Relaxed structures: Zn4S3Se

The amount of As in Zn4S3Se was varied, by putting it in place of one Se atom (site 1 of 2) in cells of 48 and 32 atoms. In each cell the atoms and the lattice relaxed.

As substituting for Se (site 1 of 2) in Zn4S3Se (P3m1), 16.7% As, relaxed in PBE (GPAW):
{"group": "P31m", "cell": {"a": 6.729, "c": 25.61}, "sites": [["As", "1a", 0, 0, 0.0366], ["S", "1a", 0, 0, 0.2845], ["S", "1a", 0, 0, 0.6504], ["S", "2b", "1/3", "2/3", 0.2849], ["S", "2b", "1/3", "2/3", 0.6506], ["S", "3c", 0, 0.3331, 0.4067], ["S", "3c", 0, 0.3347, 0.9052], ["S", "3c", 0, 0.6658, 0.1624], ["S", "3c", 0, 0.6666, 0.5286], ["Se", "2b", "1/3", "2/3", 0.0345], ["Se", "3c", 0, 0.6669, 0.7788], ["Zn", "1a", 0, 0, 0.131], ["Zn", "1a", 0, 0, 0.3765], ["Zn", "1a", 0, 0, 0.7421], ["Zn", "2b", "1/3", "2/3", 0.1329], ["Zn", "2b", "1/3", "2/3", 0.3769], ["Zn", "2b", "1/3", "2/3", 0.7423], ["Zn", "3c", 0, 0.3247, 0.9969], ["Zn", "3c", 0, 0.3332, 0.4987], ["Zn", "3c", 0, 0.666, 0.2546], ["Zn", "3c", 0, 0.6665, 0.6206], ["Zn", "3c", 0, 0.6679, 0.8754]]}

As substituting for Se (site 1 of 2) in Zn4S3Se (P3m1), 25% As, relaxed in PBE (GPAW):
32
Lattice="0 3.3596 1.9397 0 -3.3596 1.9397 51.3456 0 0" pbc="T T T"
Zn 6.575 0 0
S 8.919 0 0
Zn 15.946 0 0
S 18.297 0 0
Zn 22.234 0 0
As 24.71 0 0
Zn 32.355 0 0
S 34.706 0 0
Zn 41.722 0 0
S 44.079 0 0
Zn 47.98 0 0
Se 50.452 0 0
Zn 0.044 -1.12 1.94
S 2.389 -1.12 1.94
Zn 12.821 -1.12 1.94
S 15.171 -1.12 1.94
Zn 25.828 -1.12 1.94
S 28.173 -1.12 1.94
Zn 38.598 -1.12 1.94
S 40.954 -1.12 1.94
Zn 3.157 1.12 1.94
Se 5.628 1.12 1.94
Zn 9.695 1.12 1.94
S 12.045 1.12 1.94
Zn 19.077 1.12 1.94
S 21.432 1.12 1.94
Zn 28.942 1.12 1.94
Se 31.417 1.12 1.94
Zn 35.473 1.12 1.94
S 37.83 1.12 1.94
Zn 44.853 1.12 1.94
S 47.214 1.12 1.94
